Relaxed structures: MgZn5S4Se2

One point defect at a time was put into MgZn5S4Se2: Se-on-Zn antisite (site 5 of 5); Cu interstitial. The perfect cell has 24 atoms. Its lattice was held, and the atoms relaxed.

MgZn5S4Se2 (Cm), relaxed in r2SCAN:
{"group": "Cm", "cell": {"a": 20.285, "b": 3.904, "c": 6.403, "beta": 90.06}, "sites": [["Mg", "2a", 0.4438, 0, 0.5053], ["S", "2a", 0.0564, 0.5, 0.3718], ["S", "2a", 0.2802, 0.5, 0.8726], ["S", "2a", 0.387, 0.5, 0.3721], ["S", "2a", 0.4425, 0, 0.8897], ["Se", "2a", 0.1106, 0, 0.8712], ["Se", "2a", 0.2231, 0, 0.3708], ["Zn", "2a", 0.0522, 0.5, 0.0074], ["Zn", "2a", 0.1089, 0, 0.4882], ["Zn", "2a", 0.2263, 0, 0.9881], ["Zn", "2a", 0.2805, 0.5, 0.5066], ["Zn", "2a", 0.3882, 0.5, 0.0063]]}

MgZn5S4Se2 (Cm), relaxed in PBEsol:
{"group": "Cm", "cell": {"a": 20.176, "b": 3.882, "c": 6.37, "beta": 90.07}, "sites": [["Mg", "2a", 0.4439, 0, 0.5058], ["S", "2a", 0.0569, 0.5, 0.3713], ["S", "2a", 0.2802, 0.5, 0.8725], ["S", "2a", 0.3865, 0.5, 0.3712], ["S", "2a", 0.4425, 0, 0.8915], ["Se", "2a", 0.1107, 0, 0.8709], ["Se", "2a", 0.223, 0, 0.3705], ["Zn", "2a", 0.0523, 0.5, 0.0073], ["Zn", "2a", 0.1089, 0, 0.488], ["Zn", "2a", 0.2264, 0, 0.9878], ["Zn", "2a", 0.2804, 0.5, 0.507], ["Zn", "2a", 0.388, 0.5, 0.0062]]}

MgZn5S4Se2 (Cm), relaxed in r2SCAN+D4:
{"group": "Cm", "cell": {"a": 20.207, "b": 3.889, "c": 6.381, "beta": 90.06}, "sites": [["Mg", "2a", 0.4438, 0, 0.5055], ["S", "2a", 0.0564, 0.5, 0.3718], ["S", "2a", 0.2802, 0.5, 0.8726], ["S", "2a", 0.387, 0.5, 0.372], ["S", "2a", 0.4425, 0, 0.8895], ["Se", "2a", 0.1106, 0, 0.8711], ["Se", "2a", 0.2231, 0, 0.3707], ["Zn", "2a", 0.0522, 0.5, 0.0074], ["Zn", "2a", 0.1088, 0, 0.4882], ["Zn", "2a", 0.2263, 0, 0.9881], ["Zn", "2a", 0.2805, 0.5, 0.5068], ["Zn", "2a", 0.3882, 0.5, 0.0063]]}

A neutral Se-on-Zn antisite (site 5 of 5) in MgZn5S4Se2 (Cm), 24-atom cell, relaxed in r2SCAN:
24
Lattice="0.0033 3.9043 6.4033 -0.0033 3.9043 -6.4033 -10.1427 -1.9522 -0.0052" pbc="T T T"
Mg -1.188 1.946 -3.313
Zn -4.415 3.922 -3.335
Se -7.982 1.967 -2.488
S -2.282 3.9 -2.42
S -9.11 -0.161 -2.334
Se -5.462 1.947 -2.32
S -9.135 4.096 -2.336
Zn -2.266 -0.002 -0.083
Zn -2.253 3.9 -0.078
Zn -9.058 -0.082 0.015
Zn -9.064 3.987 0.009
Zn -5.574 5.853 -0.01
Zn -5.553 1.947 0.148
S -1.178 1.946 0.664
Se -7.82 5.853 0.724
S -1.179 5.857 0.665
S -4.447 -0.026 0.763
Se -7.916 1.954 0.823
S -4.442 3.922 0.754
Mg -1.201 1.96 3.09
Zn -4.432 3.875 3.058
Zn -7.87 1.955 3.215
Se -5.57 1.944 3.946
S -2.312 3.91 3.981

A neutral Se-on-Zn antisite (site 5 of 5) in MgZn5S4Se2 (Cm), 24-atom cell, relaxed in PBEsol:
24
Lattice="0.0039 3.882 6.3703 -0.0039 3.882 -6.3703 -10.0878 -1.941 -0.0062" pbc="T T T"
Se -7.763 1.935 -5.589
Mg -1.17 1.933 -3.297
Zn -4.395 3.891 -3.325
Se -7.963 1.966 -2.465
S -2.281 3.873 -2.403
S -9.043 -0.172 -2.305
Se -5.451 1.933 -2.314
S -9.087 4.101 -2.311
Zn -2.257 -0.003 -0.08
Zn -2.237 3.875 -0.078
Zn -9 -0.098 0.024
Zn -9.011 3.981 0.012
Zn -5.542 5.817 -0.023
Zn -5.518 1.935 0.14
S -1.166 1.931 0.65
S -4.417 3.899 0.74
S -1.17 5.823 0.65
S -4.425 -0.029 0.752
Se -7.874 1.945 0.795
Zn -4.414 3.856 3.032
Mg -1.2 1.952 3.073
Zn -7.82 1.946 3.175
Se -5.538 1.93 3.919
S -2.315 3.894 3.967

A neutral Se-on-Zn antisite (site 5 of 5) in MgZn5S4Se2 (Cm), 24-atom cell, relaxed in r2SCAN+D4:
24
Lattice="0.0033 3.8895 6.3807 -0.0033 3.8895 -6.3807 -10.1035 -1.9447 -0.0052" pbc="T T T"
Se -7.785 1.941 -5.647
Mg -1.183 1.938 -3.302
Zn -4.398 3.906 -3.327
Se -7.961 1.96 -2.477
S -2.272 3.885 -2.412
S -9.079 -0.168 -2.322
Se -5.447 1.942 -2.317
S -9.104 4.084 -2.323
Zn -2.256 -0.001 -0.085
Zn -2.241 3.885 -0.079
Zn -9.021 -0.085 0.019
Zn -9.027 3.973 0.015
Zn -5.547 5.831 -0.013
Zn -5.532 1.941 0.143
S -1.173 1.938 0.663
S -4.424 3.907 0.747
S -1.175 5.836 0.663
S -4.429 -0.024 0.757
Se -7.885 1.946 0.821
Zn -4.418 3.864 3.043
Mg -1.198 1.953 3.079
Zn -7.838 1.946 3.204
Se -5.546 1.937 3.93
S -2.306 3.896 3.966

A neutral Cu interstitial in MgZn5S4Se2 (Cm), 24-atom cell, relaxed in r2SCAN:
25
Lattice="0.0033 3.9043 6.4033 -0.0033 3.9043 -6.4033 -10.1427 -1.9522 -0.0052" pbc="T T T"
Se -7.919 1.981 -5.516
Zn -4.46 3.899 -3.295
Mg -1.116 1.96 -3.224
Zn -7.937 1.919 -3.091
Se -5.578 1.901 -2.391
S -9.043 3.9 -2.352
S -2.302 3.904 -2.411
S -8.996 0.002 -2.319
Cu -6.841 3.909 -1.398
Zn -2.215 3.914 -0.075
Zn -9.121 -0.005 0.013
Zn -2.312 -0.013 -0.005
Zn -9.08 3.918 0.028
Zn -5.575 2.029 0.083
Zn -5.585 5.765 0.065
S -1.198 1.942 0.703
S -1.163 5.861 0.727
S -4.52 -0.01 0.78
S -4.359 3.906 0.805
Se -7.926 1.932 0.879
Mg -1.171 1.952 3.142
Zn -4.306 3.909 3.103
Zn -7.943 1.982 3.304
Se -5.575 2.004 3.99
S -2.215 3.912 4.067

A neutral Cu interstitial in MgZn5S4Se2 (Cm), 24-atom cell, relaxed in PBEsol:
25
Lattice="0.0039 3.882 6.3703 -0.0039 3.882 -6.3703 -10.0878 -1.941 -0.0062" pbc="T T T"
Se -7.866 1.963 -5.494
Mg -1.108 1.954 -3.211
Zn -4.455 3.876 -3.248
Zn -7.897 1.917 -3.075
Se -5.552 1.878 -2.36
S -2.305 3.882 -2.39
S -8.939 0.006 -2.311
S -8.998 3.885 -2.341
Cu -6.8 3.887 -1.46
Zn -2.211 3.89 -0.075
Zn -9.059 -0.002 0.006
Zn -2.297 -0.013 0.009
Zn -9.035 3.898 0.021
Zn -5.531 1.984 0.099
Zn -5.543 5.744 0.076
S -1.184 1.934 0.684
S -1.16 5.824 0.714
S -4.489 -0.019 0.801
S -4.356 3.874 0.79
Se -7.869 1.932 0.863
Mg -1.179 1.943 3.116
Zn -4.272 3.883 3.078
Zn -7.9 1.973 3.282
Se -5.547 2.005 3.987
S -2.208 3.896 4.06

A neutral Cu interstitial in MgZn5S4Se2 (Cm), 24-atom cell, relaxed in r2SCAN+D4:
25
Lattice="0.0033 3.8895 6.3807 -0.0033 3.8895 -6.3807 -10.1035 -1.9447 -0.0052" pbc="T T T"
Se -7.888 1.973 -5.496
Zn -4.445 3.883 -3.283
Mg -1.11 1.952 -3.212
Zn -7.907 1.912 -3.079
Se -5.554 1.889 -2.385
S -2.292 3.888 -2.404
S -8.961 0.002 -2.31
S -9.011 3.884 -2.345
Cu -6.813 3.893 -1.39
Zn -2.205 3.901 -0.078
Zn -9.087 -0.005 0.014
Zn -2.304 -0.014 -0.002
Zn -9.046 3.904 0.028
Zn -5.555 2.023 0.082
Zn -5.562 5.746 0.064
S -1.196 1.936 0.701
S -1.16 5.839 0.727
S -4.506 -0.009 0.777
S -4.342 3.893 0.8
Se -7.895 1.925 0.877
Mg -1.167 1.945 3.129
Zn -4.284 3.893 3.089
Zn -7.912 1.974 3.294
Se -5.551 1.999 3.975
S -2.204 3.897 4.056
